Relaxed structures: PbTe

The outermost plane of Te on both faces of a (010) film of PbTe was replaced by S or Se. The film has 8 atoms in its cell. They relaxed, at the in-plane lattice that an earlier step gave it.

A (010) film of PbTe, about 8 Å thick, relaxed in PBEsol (GPAW):
8
Lattice="4.4595 0 0 0 7.8339 0 0 0 19.4327" pbc="T T F"
Te 3.345 5.875 6.507
Pb 1.115 4.082 7.81
Pb 1.115 7.669 7.81
Te 3.345 1.958 9.183
Te 1.115 5.875 10.25
Pb 3.345 0.165 11.623
Pb 3.345 3.752 11.623
Te 1.115 1.958 12.925

A (010) film of PbTe, about 8 Å thick, relaxed in rSCAN (VASP):
8
Lattice="4.4595 0 0 0 7.8339 0 0 0 19.4327" pbc="T T F"
Te 3.345 5.875 6.383
Pb 1.115 4.07 7.737
Pb 1.115 7.681 7.737
Te 3.345 1.958 9.247
Te 1.115 5.875 10.185
Pb 3.345 0.153 11.695
Pb 3.345 3.764 11.695
Te 1.115 1.958 13.049

A (010) film of PbTe, about 8 Å thick, relaxed in LDA (SIESTA):
8
Lattice="4.4595 0 0 0 7.8339 0 0 0 19.4327" pbc="T T F"
Te 3.345 5.875 6.524
Pb 1.115 4.075 7.824
Pb 1.115 7.676 7.824
Te 3.345 1.958 9.143
Te 1.115 5.875 10.289
Pb 3.345 0.158 11.609
Pb 3.345 3.759 11.609
Te 1.115 1.958 12.909

A (010) film of PbTe, about 8 Å thick, with S for the outermost Te, relaxed in PBEsol (GPAW):
8
Lattice="4.4595 0 0 0 7.8339 0 0 0 19.4178" pbc="T T F"
S 3.345 5.875 7.107
Pb 1.115 4.189 7.861
Pb 1.115 7.562 7.861
Te 3.345 1.958 9.001
Te 1.115 5.875 10.417
Pb 3.345 0.272 11.557
Pb 3.345 3.645 11.557
S 1.115 1.958 12.311

A (010) film of PbTe, about 8 Å thick, with S for the outermost Te, relaxed in rSCAN (VASP):
8
Lattice="4.4595 0 0 0 7.8339 0 0 0 19.4178" pbc="T T F"
S 3.345 5.875 6.987
Pb 1.115 4.178 7.786
Pb 1.115 7.573 7.786
Te 3.345 1.958 9.066
Te 1.115 5.875 10.352
Pb 3.345 0.261 11.632
Pb 3.345 3.656 11.632
S 1.115 1.958 12.431

A (010) film of PbTe, about 8 Å thick, with S for the outermost Te, relaxed in LDA (SIESTA):
8
Lattice="4.4595 0 0 0 7.8339 0 0 0 19.4178" pbc="T T F"
S 3.345 5.875 7.117
Pb 1.115 4.182 7.872
Pb 1.115 7.569 7.872
Te 3.345 1.958 8.962
Te 1.115 5.875 10.455
Pb 3.345 0.265 11.546
Pb 3.345 3.652 11.546
S 1.115 1.958 12.301

A (010) film of PbTe, about 8 Å thick, with Se for the outermost Te, relaxed in PBEsol (GPAW):
8
Lattice="4.4595 0 0 0 7.8339 0 0 0 19.4178" pbc="T T F"
Se 3.345 5.875 6.856
Pb 1.115 4.147 7.832
Pb 1.115 7.604 7.832
Te 3.345 1.958 9.074
Te 1.115 5.875 10.344
Pb 3.345 0.23 11.586
Pb 3.345 3.687 11.586
Se 1.115 1.958 12.562

A (010) film of PbTe, about 8 Å thick, with Se for the outermost Te, relaxed in rSCAN (VASP):
8
Lattice="4.4595 0 0 0 7.8339 0 0 0 19.4178" pbc="T T F"
Se 3.345 5.875 6.742
Pb 1.115 4.136 7.76
Pb 1.115 7.615 7.76
Te 3.345 1.958 9.137
Te 1.115 5.875 10.281
Pb 3.345 0.219 11.658
Pb 3.345 3.698 11.658
Se 1.115 1.958 12.676

A (010) film of PbTe, about 8 Å thick, with Se for the outermost Te, relaxed in LDA (SIESTA):
8
Lattice="4.4595 0 0 0 7.8339 0 0 0 19.4178" pbc="T T F"
Se 3.345 5.875 6.857
Pb 1.115 4.14 7.844
Pb 1.115 7.611 7.844
Te 3.345 1.958 9.036
Te 1.115 5.875 10.382
Pb 3.345 0.223 11.574
Pb 3.345 3.694 11.574
Se 1.115 1.958 12.561
